Crystal record: CoPdSi2 (P21)

The starting structure is that of CoSi (P2_13), with half of the Co replaced by Pd in one ordered arrangement.

Method
Structure relaxed by PBEsol in a DFT program. Relaxed separately: the machine-learned potential PET-OMat-S.

Computing times, on virtual CPUs of a shared Intel Xeon (Granite Rapids) server
Method | k-points | One run
PBEsol | 9×9×9 | 1.8 min on 4 CPUs
r2SCAN | 9×9×9 | 5.3 min on 1 CPU
PET-OMat-S | n/a | under 1 s on 1 CPU
One run is the wall time to compute the 8-atom cell from scratch, at fixed geometry with those k-points, plus any analysis of its bands, orbitals and charges, which differs between methods.

The density of states is a broadened average over interpolated bands, and can be 20% or more from the value at the Fermi level itself. The properties listed below are for a state with no moment on Co.

Structure
The crystal is monoclinic (P21). Its primitive cell in fractional coordinates:
a, b, c = 4.589, 4.61, 4.603 Å; α, β, γ = 90°, 88.18°, 90°
Si 0.1687 0.3524 0.4191
Si 0.3614 0.6583 0.8855
Si 0.6386 0.1583 0.1145
Si 0.8313 0.8524 0.5809
Co 0.6531 0.3442 0.6014
Co 0.3469 0.8442 0.3986
Pd 0.8517 0.6451 0.0965
Pd 0.1483 0.1451 0.9035

Properties
Property | PBEsol | PET-OMat-S
Formation energy (eV/atom) | −0.519 | −0.414
Volume per atom (Å³) | 12.17 | 12.58
Bulk modulus (GPa) | n/a | 182
Density of states at E_F (states/eV per atom) | 0.44 | n/a

It has no band gap in PBEsol.

Stability
At 0 K, PET-OMat-S finds no imaginary vibration in a supercell of 64 atoms.